Relaxed structures from a DFT study of Be on C's site in SiC (F-43m); neutral

They can include metastable forms, forms that only their symmetry keeps from distorting, and reference structures, such as a clean host or a free molecule. Many lattices were held, and may come from another functional.

A supercell with the defect (1 Be, 31 C and 32 Si atoms, net moment 2 μB), relaxed in r2SCAN:
64
Lattice="0 8.7081 0 -8.7081 0 0 0 0 8.7081" pbc="T T T"
Si -8.706 4.353 0.002
Si -6.532 6.534 0.002
Be -7.619 1.089 1.089
C -3.265 1.089 1.089
C -5.395 3.305 1.097
C -1.136 3.305 1.08
C -7.619 5.443 1.089
C -3.265 5.443 1.089
C -5.395 7.581 1.08
C -1.136 7.581 1.097
Si -4.339 2.185 2.185
Si -0.132 2.24 2.24
Si -6.532 4.353 2.176
Si -2.191 4.375 2.182
Si -8.706 6.534 2.176
Si -4.339 6.512 2.182
Si -6.399 8.646 2.239
Si -2.191 8.701 2.185
C -5.395 1.098 3.305
C -1.136 1.08 3.305
C -7.627 3.276 3.276
C -3.26 3.275 3.275
C -5.444 5.439 3.268
C -1.086 5.447 3.268
C -7.612 7.61 3.276
C -3.27 7.611 3.275
Si -8.706 0.002 4.352
Si -6.532 2.176 4.352
Si -2.191 2.182 4.374
Si -4.356 4.356 4.356
Si -0.003 4.362 4.362
Si -6.527 6.524 4.362
Si -2.175 6.53 4.356
Si -4.339 8.704 4.374
C -7.619 1.089 5.443
C -3.265 1.089 5.443
C -5.444 3.269 5.439
C -1.086 3.269 5.446
C -7.619 5.443 5.443
C -3.265 5.443 5.443
C -5.444 7.618 5.446
C -1.086 7.618 5.439
Si -6.532 0.002 6.533
Si -8.706 2.176 6.533
Si -4.339 2.182 6.511
Si -6.527 4.362 6.524
Si -2.175 4.356 6.53
Si -4.356 6.53 6.53
Si -0.003 6.524 6.524
Si -2.191 8.704 6.511
C -5.395 1.08 7.581
C -1.136 1.098 7.581
C -7.612 3.276 7.61
C -3.27 3.275 7.611
C -5.444 5.447 7.617
C -1.086 5.439 7.617
C -7.627 7.61 7.61
C -3.26 7.611 7.611
Si -6.399 2.24 8.646
Si -0.132 8.646 8.646
Si -2.191 2.185 8.701
Si -4.339 4.375 8.704
Si -2.191 6.512 8.704
Si -4.339 8.701 8.701

A supercell with the defect (1 Be, 107 C and 108 Si atoms, net moment 2 μB), relaxed in r2SCAN:
216
Lattice="0 13.0622 0 -13.0622 0 0 0 0 13.0622" pbc="T T T"
Si -13.059 4.348 0.002
Si -10.883 6.53 -0.001
Si -2.177 6.531 -0.001
Si -0.001 8.707 -0.001
Si -10.886 10.886 0.001
Be -11.973 1.114 1.063
C -7.613 1.089 1.088
C -3.273 1.087 1.09
C -9.73 3.317 1.093
C -5.442 3.269 1.089
C -1.14 3.301 1.083
C -11.973 5.438 1.089
C -7.6 5.462 1.089
C -3.281 5.457 1.088
C -9.797 7.619 1.089
C -5.443 7.621 1.088
C -1.089 7.619 1.089
C -11.975 9.799 1.089
C -7.606 9.783 1.087
C -3.284 9.778 1.091
C -9.749 11.94 1.079
C -1.151 11.925 1.099
C -5.443 11.97 1.089
Si -8.687 2.188 2.18
Si -4.358 2.179 2.18
Si -10.881 4.35 2.171
Si -6.525 4.362 2.179
Si -2.204 4.376 2.182
Si -8.706 6.532 2.177
Si -4.359 6.539 2.179
Si 0 6.529 2.177
Si -10.885 8.708 2.177
Si -6.527 8.701 2.179
Si -2.179 8.706 2.178
Si -8.682 10.863 2.18
Si -4.361 10.877 2.18
Si -0.005 10.884 2.175
Si -10.757 12.998 2.242
Si -6.527 13.061 2.178
Si -2.201 13.053 2.186
Si -0.142 2.229 2.251
C -9.749 1.099 3.3
C -5.443 1.088 3.27
C -1.151 1.078 3.315
C -11.981 3.273 3.275
C -7.607 3.273 3.273
C -3.276 3.271 3.273
C -9.797 5.442 3.267
C -5.441 5.449 3.27
C -1.094 5.446 3.268
C -11.974 7.619 3.266
C -7.62 7.619 3.269
C -3.267 7.62 3.269
C -9.793 9.794 3.267
C -5.445 9.791 3.27
C -1.09 9.795 3.268
C -11.97 11.966 3.273
C -7.612 11.969 3.27
C -3.28 11.965 3.274
Si -0.005 0.002 4.355
Si -10.886 2.176 4.354
Si -6.525 2.181 4.36
Si -2.21 2.179 4.382
Si -8.707 4.356 4.355
Si -4.359 4.36 4.36
Si -0.007 4.362 4.363
Si -10.885 6.531 4.354
Si -6.532 6.533 4.357
Si -2.179 6.534 4.358
Si -8.707 8.705 4.357
Si -4.354 8.707 4.357
Si -0.001 8.707 4.355
Si -10.881 10.876 4.363
Si -6.528 10.88 4.359
Si -2.18 10.883 4.356
Si -8.682 13.059 4.376
Si -4.361 13.059 4.362
C -11.975 1.088 5.441
C -9.797 3.266 5.442
C -5.441 3.27 5.449
C -1.095 3.267 5.448
C -11.975 5.447 5.447
C -7.62 5.445 5.444
C -3.266 5.445 5.446
C -9.798 7.619 5.444
C -5.443 7.62 5.445
C -1.089 7.62 5.445
C -11.974 9.793 5.447
C -7.621 9.794 5.445
C -3.266 9.794 5.445
C -9.793 11.973 5.445
C -5.445 11.969 5.449
C -1.09 11.971 5.444
C -7.606 1.09 5.456
C -3.284 1.086 5.461
Si -10.885 0 6.531
Si -2.179 -0.001 6.534
Si -8.707 2.179 6.533
Si -4.36 2.179 6.54
Si -0.001 2.178 6.532
Si -10.885 4.355 6.532
Si -6.531 4.358 6.532
Si -2.179 4.358 6.536
Si -8.708 6.532 6.531
Si -4.354 6.533 6.533
Si -0.001 6.533 6.534
Si -10.885 8.707 6.533
Si -6.531 8.707 6.532
Si -2.177 8.707 6.532
Si -8.707 10.882 6.534
Si -4.354 10.882 6.532
Si -0.001 10.884 6.532
Si -6.527 13.06 6.538
C -9.797 1.088 7.62
C -5.443 1.089 7.619
C -1.089 1.088 7.621
C -11.974 3.265 7.62
C -7.619 3.269 7.617
C -3.265 3.268 7.622
C -9.797 5.445 7.618
C -5.442 5.445 7.62
C -1.088 5.443 7.622
C -11.973 7.62 7.619
C -7.62 7.62 7.619
C -3.265 7.619 7.62
C -9.798 9.796 7.62
C -5.443 9.794 7.62
C -1.089 9.794 7.619
C -11.974 11.974 7.62
C -7.62 11.971 7.62
C -3.267 11.97 7.619
Si -8.706 0 8.707
Si 0 0 8.71
Si -10.883 2.178 8.71
Si -6.524 2.179 8.698
Si -2.177 2.178 8.708
Si -8.705 4.359 8.703
Si -4.352 4.357 8.707
Si 0.001 4.355 8.709
Si -10.884 6.534 8.705
Si -6.53 6.533 8.706
Si -2.176 6.531 8.708
Si -8.708 8.709 8.707
Si -4.354 8.707 8.707
Si -0.001 8.705 8.706
Si -10.885 10.885 8.709
Si -6.532 10.882 8.707
Si -2.179 10.881 8.705
Si -4.359 13.06 8.7
C -11.973 1.088 9.801
C -7.6 1.088 9.777
C -3.281 1.089 9.782
C -9.789 3.269 9.791
C -5.442 3.27 9.79
C -1.087 3.265 9.799
C -11.971 5.448 9.791
C -7.618 5.446 9.793
C -3.264 5.444 9.796
C -9.797 7.621 9.794
C -5.442 7.62 9.795
C -1.088 7.618 9.796
C -11.975 9.792 9.793
C -7.62 9.795 9.795
C -3.266 9.793 9.794
C -9.797 11.973 9.798
C -5.441 11.969 9.791
C -1.094 11.972 9.793
Si -10.881 0.006 10.889
Si -13.059 2.175 10.891
Si -8.674 2.182 10.856
Si -4.359 2.18 10.878
Si -10.877 4.364 10.875
Si -6.525 4.361 10.878
Si -2.177 4.354 10.885
Si -8.705 6.536 10.881
Si -4.352 6.532 10.882
Si 0.001 6.53 10.885
Si -10.885 8.708 10.885
Si -6.531 8.708 10.881
Si -2.179 8.704 10.882
Si -8.707 10.884 10.884
Si -4.359 10.879 10.879
Si -0.007 10.876 10.877
Si -6.525 13.06 10.877
Si -2.204 13.058 10.863
C -9.73 1.084 11.923
C -1.14 1.094 11.938
C -5.442 1.088 11.97
C -11.962 3.279 11.961
C -7.607 3.274 11.966
C -3.277 3.271 11.968
C -9.789 5.448 11.971
C -5.442 5.449 11.969
C -1.087 5.44 11.974
C -11.974 7.619 11.974
C -7.619 7.622 11.97
C -3.265 7.617 11.971
C -9.797 9.797 11.973
C -5.441 9.79 11.97
C -1.095 9.792 11.973
C -11.981 11.964 11.967
C -7.607 11.967 11.967
C -3.276 11.967 11.968
Si -10.734 2.239 13
Si -0.142 12.988 13.011
Si -6.527 2.181 13.058
Si -2.197 2.182 13.057
Si -8.674 4.383 13.058
Si -4.359 4.361 13.059
Si -6.524 6.541 13.06
Si -8.707 8.707 13.06
Si -4.36 8.699 13.06
Si -6.525 10.879 13.059
Si -2.21 10.857 13.06
Si -8.687 13.06 13.051
Si -4.358 13.059 13.06

A supercell with the defect (1 Be, 31 C and 32 Si atoms, net moment 2 μB), relaxed in HSE06 with r2SCAN's correction to the forces for the k-mesh:
64
Lattice="0 8.6873 0 -8.6873 0 0 0 0 8.6873" pbc="T T T"
Si -6.514 6.514 0.001
Be -7.554 1.089 1.083
C -3.262 1.085 1.087
C -5.392 3.297 1.086
C -1.118 3.284 1.078
C -7.604 5.428 1.087
C -3.254 5.43 1.086
C -5.4 7.566 1.087
C -1.119 7.571 1.094
Si -4.345 2.173 2.17
Si -0.101 2.248 2.248
Si -6.511 4.345 2.167
Si -2.185 4.356 2.175
Si -4.328 6.5 2.176
Si -0.001 6.51 2.175
Si -2.181 8.685 2.174
Si -6.439 8.584 2.275
C -5.4 1.084 3.293
C -1.119 1.078 3.289
C -7.6 3.275 3.276
C -3.26 3.257 3.26
C -5.429 5.425 3.262
C -1.09 5.426 3.262
C -7.61 7.555 3.304
C -3.259 7.595 3.264
Si -6.514 2.171 4.345
Si -4.342 4.344 4.342
Si -2.171 6.514 4.345
Si -0.001 8.684 4.349
Si -2.185 2.176 4.355
Si -0.002 4.354 4.353
Si -6.509 6.497 4.362
Si -4.328 8.683 4.359
C -7.604 1.085 5.431
C -3.254 1.085 5.429
C -5.428 3.26 5.426
C -1.09 3.259 5.428
C -7.603 5.429 5.431
C -3.259 5.429 5.43
C -5.429 7.597 5.434
C -1.09 7.598 5.433
Si -6.511 0.005 6.514
Si -8.685 2.179 6.511
Si -4.327 2.178 6.497
Si -2.17 4.347 6.513
Si -6.508 4.361 6.498
Si -4.342 6.518 6.516
Si -0.002 6.506 6.505
Si -2.185 8.684 6.503
C -5.392 1.086 7.562
C -1.118 1.094 7.575
C -7.604 3.301 7.558
C -3.259 3.263 7.596
C -5.428 5.434 7.599
C -1.09 5.431 7.6
C -7.6 7.583 7.584
C -3.26 7.6 7.602
Si -6.429 2.269 8.589
Si -0.101 8.611 8.611
Si -4.345 0.002 8.686
Si -2.182 2.176 8.683
Si -8.685 4.348 8.68
Si -4.327 4.362 8.681
Si -2.185 6.504 8.683

A supercell with the defect (1 Be, 31 C and 32 Si atoms, net moment 2 μB), relaxed in PBEsol with r2SCAN's correction to the forces for the k-mesh:
64
Lattice="0 8.7165 0 -8.7165 0 0 0 0 8.7165" pbc="T T T"
Si -4.361 0.001 -0.001
Si -6.535 6.537 0.001
Be -7.58 1.08 1.099
C -3.273 1.089 1.09
C -5.415 3.304 1.092
C -1.125 3.299 1.079
C -7.63 5.447 1.09
C -3.265 5.448 1.089
C -5.413 7.587 1.091
C -1.12 7.6 1.096
Si -4.361 2.18 2.178
Si -0.097 2.26 2.248
Si -6.534 4.361 2.175
Si -2.193 4.372 2.183
Si -4.34 6.52 2.186
Si 0 6.534 2.181
Si -2.186 8.715 2.18
Si -6.455 8.611 2.285
C -5.413 1.088 3.309
C -1.12 1.083 3.296
C -7.625 3.289 3.288
C -3.271 3.268 3.27
C -5.446 5.443 3.273
C -1.094 5.446 3.272
C -7.635 7.578 3.318
C -3.267 7.621 3.275
Si -6.535 2.178 4.359
Si -2.191 2.184 4.368
Si -4.356 4.357 4.357
Si -0.003 4.37 4.367
Si -6.53 6.518 4.377
Si -2.177 6.537 4.359
Si -4.34 8.71 4.376
Si 0 8.714 4.361
C -7.63 1.089 5.449
C -3.265 1.09 5.448
C -5.447 3.27 5.445
C -1.095 3.271 5.445
C -3.27 5.447 5.448
C -7.628 5.446 5.45
C -5.446 7.622 5.453
C -1.094 7.624 5.45
Si -6.534 0.004 6.535
Si -4.344 2.185 6.52
Si 0 2.187 6.531
Si -6.53 4.374 6.521
Si -2.179 4.361 6.535
Si -4.356 6.538 6.538
Si -0.003 6.528 6.525
Si -2.193 8.712 6.524
C -5.415 1.087 7.591
C -1.125 1.1 7.596
C -7.633 3.311 7.585
C -3.272 3.275 7.621
C -5.447 5.451 7.625
C -1.095 5.45 7.624
C -7.625 7.608 7.607
C -3.271 7.626 7.628
Si -6.458 2.276 8.62
Si -0.097 8.648 8.636
Si -2.19 2.184 8.712
Si -4.344 4.375 8.71
Si 0 4.364 8.709
Si -2.191 6.528 8.712
